Relaxed structures: Y3PtGa3Sn2

Films of Y3PtGa3Sn2 with (10-10) faces were cut to different thicknesses. Each has the bulk's composition, and bare surfaces. Indices refer to the conventional cell of the ordered crystal (P-62m). The in-plane lattice was held at the bulk's, and all atoms relaxed.

Y3PtGa3Sn2 (P-62m), relaxed in PBEsol:
{"group": "P-62m", "cell": {"a": 7.226, "c": 4.277}, "sites": [["Ga", "3g", 0, 0.2256, 0.5], ["Pt", "1a", 0, 0, 0], ["Sn", "2d", "1/3", "2/3", 0.5], ["Y", "3f", 0, 0.6062, 0]]}

Y3PtGa3Sn2 (P-62m), relaxed in r2SCAN+SOC:
{"group": "P-62m", "cell": {"a": 7.307, "c": 4.31}, "sites": [["Ga", "3g", 0, 0.2232, 0.5], ["Pt", "1a", 0, 0, 0], ["Sn", "2d", "1/3", "2/3", 0.5], ["Y", "3f", 0, 0.6089, 0]]}

The (10-10) surface of Y3PtGa3Sn2 (P-62m), 6.3 Å film, relaxed in r2SCAN:
9
Lattice="7.3055 0 0 0 4.3169 0 0 0 17.9283" pbc="T T F"
Y 5.042 0 6.587
Sn 7.252 2.158 6.715
Ga 2.87 2.158 7.559
Y 0.72 0 8.964
Pt 3.64 0 8.964
Ga 5.492 2.158 8.964
Ga 2.87 2.158 10.369
Sn 7.252 2.158 11.213
Y 5.042 0 11.342

The (10-10) surface of Y3PtGa3Sn2 (P-62m), 6.3 Å film, relaxed in PBEsol:
9
Lattice="7.2257 0 0 0 4.2774 0 0 0 17.9283" pbc="T T F"
Y 4.985 0 6.594
Sn 7.196 2.139 6.72
Ga 2.819 2.139 7.561
Y 0.704 0 8.964
Pt 3.615 0 8.964
Ga 5.423 2.139 8.964
Ga 2.819 2.139 10.368
Sn 7.196 2.139 11.209
Y 4.985 0 11.334

The (10-10) surface of Y3PtGa3Sn2 (P-62m), 12.5 Å film, relaxed in r2SCAN:
18
Lattice="7.3055 0 0 0 4.3169 0 0 0 24.186" pbc="T T F"
Y 4.924 0 6.645
Sn 7.172 2.158 6.69
Ga 2.868 2.158 7.464
Y 0.78 0 8.804
Ga 5.37 2.158 8.94
Pt 3.647 0 9.161
Ga 2.871 2.158 10.347
Sn 0.037 2.158 10.986
Y 5.206 0 11.556
Y 1.553 0 12.63
Sn 3.69 2.158 13.2
Ga 6.524 2.158 13.839
Pt 7.3 0 15.025
Ga 1.717 2.158 15.246
Y 4.432 0 15.382
Ga 6.521 2.158 16.722
Y 1.271 0 17.541
Sn 3.519 2.158 17.496

The (10-10) surface of Y3PtGa3Sn2 (P-62m), 12.5 Å film, relaxed in PBEsol:
18
Lattice="7.2257 0 0 0 4.2774 0 0 0 24.186" pbc="T T F"
Y 4.882 0 6.689
Sn 7.12 2.139 6.727
Ga 2.823 2.139 7.514
Y 0.75 0 8.858
Ga 5.316 2.139 8.959
Pt 3.604 0 9.17
Ga 2.832 2.139 10.393
Sn 0.039 2.139 11.002
Y 5.15 0 11.553
Y 1.537 0 12.633
Sn 3.652 2.139 13.184
Ga 6.445 2.139 13.793
Pt 7.217 0 15.016
Ga 1.703 2.139 15.227
Y 4.362 0 15.328
Ga 6.436 2.139 16.672
Y 1.269 0 17.497
Sn 3.508 2.139 17.459

The (10-10) surface of Y3PtGa3Sn2 (P-62m), 18.8 Å film, relaxed in r2SCAN:
27
Lattice="7.3055 0 0 0 4.3169 0 0 0 30.4437" pbc="T T F"
Y 4.896 0 6.656
Sn 7.139 2.158 6.716
Ga 2.812 2.158 7.465
Y 0.738 0 8.828
Ga 5.326 2.158 8.944
Pt 3.591 0 9.137
Ga 2.814 2.158 10.332
Sn 0.019 2.158 11.032
Y 5.147 0 11.472
Y 1.531 0 12.696
Sn 3.704 2.158 13.167
Ga 6.578 2.158 13.818
Pt 0.111 0 15.222
Y 4.543 0 15.222
Ga 1.725 2.158 15.222
Ga 6.578 2.158 16.626
Sn 3.704 2.158 17.277
Y 1.531 0 17.748
Y 5.147 0 18.971
Sn 0.019 2.158 19.412
Ga 2.814 2.158 20.112
Pt 3.591 0 21.307
Ga 5.326 2.158 21.499
Y 0.738 0 21.616
Ga 2.812 2.158 22.978
Sn 7.139 2.158 23.727
Y 4.896 0 23.788

The (10-10) surface of Y3PtGa3Sn2 (P-62m), 18.8 Å film, relaxed in PBEsol:
27
Lattice="7.2257 0 0 0 4.2774 0 0 0 30.4437" pbc="T T F"
Y 4.863 0 6.73
Sn 7.094 2.139 6.784
Ga 2.78 2.139 7.548
Y 0.715 0 8.906
Ga 5.283 2.139 8.997
Pt 3.56 0 9.183
Ga 2.783 2.139 10.409
Sn 0.023 2.139 11.07
Y 5.099 0 11.519
Y 1.509 0 12.72
Sn 3.656 2.139 13.181
Ga 6.479 2.139 13.816
Pt 0.085 0 15.222
Y 4.458 0 15.222
Ga 1.702 2.139 15.222
Ga 6.479 2.139 16.628
Sn 3.656 2.139 17.263
Y 1.509 0 17.723
Y 5.099 0 18.925
Sn 0.023 2.139 19.374
Ga 2.783 2.139 20.035
Pt 3.56 0 21.261
Ga 5.283 2.139 21.447
Y 0.715 0 21.538
Ga 2.78 2.139 22.896
Y 4.863 0 23.714
Sn 7.094 2.139 23.66

The (10-10) surface of Y3PtGa3Sn2 (P-62m), 18.8 Å film, relaxed in r2SCAN+SOC:
27
Lattice="7.3066 0 0 0 4.3102 0 0 0 30.4437" pbc="T T F"
Y 4.896 0 6.65
Sn 7.14 2.155 6.712
Ga 2.815 2.155 7.459
Y 0.74 0 8.823
Ga 5.325 2.155 8.94
Pt 3.593 0 9.133
Ga 2.815 2.155 10.328
Sn 0.019 2.155 11.028
Y 5.147 0 11.469
Y 1.53 0 12.695
Sn 3.705 2.155 13.166
Ga 6.581 2.155 13.817
Pt 0.109 0 15.222
Y 4.543 0 15.222
Ga 1.725 2.155 15.222
Ga 6.581 2.155 16.627
Sn 3.705 2.155 17.278
Y 1.53 0 17.749
Y 5.147 0 18.974
Sn 0.019 2.155 19.415
Ga 2.815 2.155 20.116
Pt 3.593 0 21.311
Ga 5.325 2.155 21.504
Y 0.74 0 21.62
Ga 2.815 2.155 22.984
Sn 7.14 2.155 23.731
Y 4.896 0 23.794
